BaAu2In2 (I4/mmm)

This crystal was built from BaAu2Ga2 (I4/mmm) by replacing Ga by In.

Method
The geometry is from r2SCAN (500 eV cutoff) under symmetry constraints. Values from the hybrid HSE06, PBEsol and the machine-learned potential PET-OMAD-S follow a separate relaxation.

Computing times, on virtual CPUs of a shared AMD EPYC server
Method | k-points | One run
r2SCAN | 9×9×9 | 54 s on 1 CPU
PBEsol | 9×9×9 | 50 s on 1 CPU
r2SCAN+SOC | 9×9×9 | 61 s on 2 CPUs
HSE12s | 7×7×7 | 36 s on 6 CPUs
HSE06 | 7×7×7 | 30 s on 6 CPUs
PET-OMAD-S | n/a | under 1 s on 1 CPU
One run is the wall time to compute the 5-atom cell from scratch, at fixed geometry with those k-points, plus any analysis of its bands, orbitals and charges, which differs between methods.

HSE06 tends to make a metal's bands too wide and its moments too large, so a GGA is often nearer to measurement. The density of states is a broadened average over interpolated bands, and can be 20% or more from the value at the Fermi level itself.

Properties
Property | Method and value
Formation energy (eV/atom) | r2SCAN gives −0.646, HSE06 gives −0.577, PBEsol gives −0.563, PET-OMAD-S gives −0.538
Volume per atom (Å³) | r2SCAN gives 26.22, HSE06 gives 26.55, PBEsol gives 25.40, PET-OMAD-S gives 25.48
Bulk modulus (GPa) | HSE06 gives 54, PBEsol gives 66, PET-OMAD-S gives 60
Density of states at E_F (states/eV per atom) | r2SCAN gives 0.56, HSE06 gives 0.48, PBEsol gives 0.59
Shear modulus (GPa) | PBEsol gives 20, PET-OMAD-S gives 16
Debye temperature from elasticity (K) | PBEsol gives 161, PET-OMAD-S gives 146

It has no band gap in r2SCAN, and the states at the Fermi level are mainly In p. It has none in HSE12s or HSE06 either.

Stability
At 0 K, r2SCAN finds no imaginary vibration at the zone centre.

Structure
data_BaAu2In2
_symmetry_space_group_name_H-M 'I4/mmm'
_symmetry_Int_Tables_number 139
_cell_length_a 4.66
_cell_length_b 4.66
_cell_length_c 12.077
_cell_angle_alpha 90
_cell_angle_beta 90
_cell_angle_gamma 90
loop_
_atom_site_label
_atom_site_fract_x
_atom_site_fract_y
_atom_site_fract_z
In1 0 0.5 0.25
Ba1 0 0 0
Au1 0 0 0.3833